Computed properties of LaCuIn2Si (Imm2)

This crystal was built from LaPdGa2Si (Imm2) by replacing Ga by In, then replacing Pd by Cu.

The DFT code relaxed the cell in r2SCAN, with the DFT code's soft PAW datasets, plane waves to 500 eV, Gaussian smearing of 0.1 eV. A copy was also relaxed with PBEsol, the machine-learned potential MACE-MPA-0 and the hybrid HISS.

Computing times, on virtual CPUs of a shared Intel Xeon server
Method | k-points | One run
r2SCAN | 9×9×9 | 2.3 min on 1 CPU
PBEsol | 9×9×9 | 93 s on 1 CPU
r2SCAN (second run) | 9×9×9 | 8.6 min on 1 CPU
HISS | 7×7×7 | 75 s on 4 CPUs
HSE06 | 7×7×7 | 72 s on 4 CPUs
MACE-MPA-0 | n/a | under 1 s on 1 CPU
One run is the wall time to compute the 5-atom cell from scratch, at fixed geometry with those k-points, plus any analysis of its bands, orbitals and charges, which differs between methods.

HISS tends to make a metal's bands too wide and its moments too large, so a GGA is often nearer to measurement. HISS is a doubly range-separated hybrid on PBE, with exact exchange only at middle range. The density of states is a broadened average over interpolated bands, and can be 20% or more from the value at the Fermi level itself.

The crystal is orthorhombic (Imm2). Its primitive cell in fractional coordinates:
a, b, c = 4.338, 4.451, 6.495 Å; α, β, γ = 110.04°, 109.51°, 90°
Si 0.6139 0.6139 0.2278
In 0.3864 0.3864 0.7727
In 0.2473 0.7473 0.4946
Cu 0.7284 0.2284 0.4567
La 0.0125 0.0125 0.025

Property | r2SCAN | PBEsol | MACE-MPA-0 | HISS
Formation energy (eV/atom) | −0.341 | −0.303 | −0.296 | n/a
Volume per atom (Å³) | 22.03 | 21.32 | 22.46 | 21.92
Density of states at E_F (states/eV per atom) | 0.45 | 0.52 | n/a | 0.34
Highest phonon at Γ (cm⁻¹) | 316 | 313 | 264 | n/a

It has no band gap in r2SCAN. It has none in HISS or HSE06 either.

At 0 K, r2SCAN finds it unstable, with imaginary vibration at the zone centre (down to 47i cm⁻¹).